Relaxed structures: PdNiBi2

In PdNiBi2, every Pd atom was replaced by Zn, Ru or Au. Each began in the structure of PdNiBi2, and the atoms and the lattice relaxed within its symmetry.

AuNiBi2 (P-3m1), held on the lattice of PdNiBi2, relaxed in PBE (VASP):
{"group": "P-3m1", "cell": {"a": 4.251, "c": 5.521}, "sites": [["Au", "1b", 0, 0, 0.5], ["Bi", "2d", "1/3", "2/3", 0.2128], ["Ni", "1a", 0, 0, 0]]}
